Crystal record: UW3N8 (Pm-3m)

UW3N8 was derived from UN2 (Fm-3m) by replacing 75% of the U by W in an ordered pattern.

Our DFT code relaxed the cell in r2SCAN, with our DFT code's soft PAW datasets, plane waves to 500 eV, Gaussian smearing of 0.1 eV. That geometry also served for all-electron WC (FLEUR). A copy was also relaxed with PBEsol (our DFT code) and TM (VASP).

Computing times, on virtual CPUs of a shared Intel Xeon server
Method | k-points | One run
r2SCAN (our DFT code) | 6×6×6 | 1.7 min on 1 CPU
r2SCAN (VASP) | 6×6×6 | not given
PBEsol (our DFT code) | 6×6×6 | 66 s on 1 CPU
WC (FLEUR) | 6×6×6 | not given
TM (VASP) | 6×6×6 | not given
HISS (our DFT code) | 4×4×4 | 4.4 min on 1 CPU
One run is the wall time to compute the 12-atom cell from scratch, at fixed geometry with those k-points, plus any analysis of its bands, orbitals and charges, which differs between methods.

A machine-learned potential finds that this structure, once disturbed, distorts and gains at least 282 meV per atom. Spin-orbit coupling is left out of the properties listed below, though it is strong in a 5f shell. Spin-orbit coupling splits 5f bands by about 1 eV, so the gaps, masses and densities of states of a method without it are rough. TM is Tao and Mo's meta-GGA, which comes from an expansion of the density matrix. The density of states is a broadened average over interpolated bands, and can be 20% or more from the value at the Fermi level itself.

data_UW3N8
_symmetry_space_group_name_H-M 'Pm-3m'
_symmetry_Int_Tables_number 221
_cell_length_a 4.987
_cell_length_b 4.987
_cell_length_c 4.987
_cell_angle_alpha 90
_cell_angle_beta 90
_cell_angle_gamma 90
loop_
_atom_site_label
_atom_site_fract_x
_atom_site_fract_y
_atom_site_fract_z
N1 0.2431 0.2431 0.2431
W1 0 0 0.5
U1 0.5 0.5 0.5

At 0 K, PBEsol finds it unstable against strain.

Method | Formation energy (eV/atom) | Volume per atom (Å³) | Density of states within 0.4 eV of E_F (states/eV per atom)
r2SCAN | −0.132 | 10.34 | 0.51
PBEsol | −0.154 | 10.19 | 0.58
TM | n/a | 10.38 | 0.58
WC | n/a | n/a | 0.58

It has no band gap in r2SCAN, and the states at the Fermi level are mainly W d and N p. In VASP, r2SCAN gives a formation energy of −0.181 eV/atom.